Relaxed structures: Cs2PbGeI6

In Cs2PbGeI6, every I atom was replaced by Cl or Br. Each began in the structure of Cs2PbGeI6, and the atoms and the lattice relaxed within its symmetry.

Cs2PbGeBr6 (P4/mmm), unstable to distortion according to a learned potential, relaxed in PBE (GPAW):
{"group": "P4/mmm", "cell": {"a": 5.845, "c": 11.597}, "sites": [["Br", "2e", 0, 0.5, 0.5], ["Br", "2f", 0, 0.5, 0], ["Br", "2g", 0, 0, 0.2624], ["Cs", "2h", 0.5, 0.5, 0.2637], ["Ge", "1b", 0, 0, 0.5], ["Pb", "1a", 0, 0, 0]]}

Cs2PbGeBr6 (P4/mmm), held on the lattice of Cs2PbGeI6, relaxed in PBE (GPAW):
{"group": "P4/mmm", "cell": {"a": 6.24, "c": 12.401}, "sites": [["Br", "2e", 0, 0.5, 0.5], ["Br", "2f", 0, 0.5, 0], ["Br", "2g", 0, 0, 0.2715], ["Cs", "2h", 0.5, 0.5, 0.2845], ["Ge", "1b", 0, 0, 0.5], ["Pb", "1a", 0, 0, 0]]}
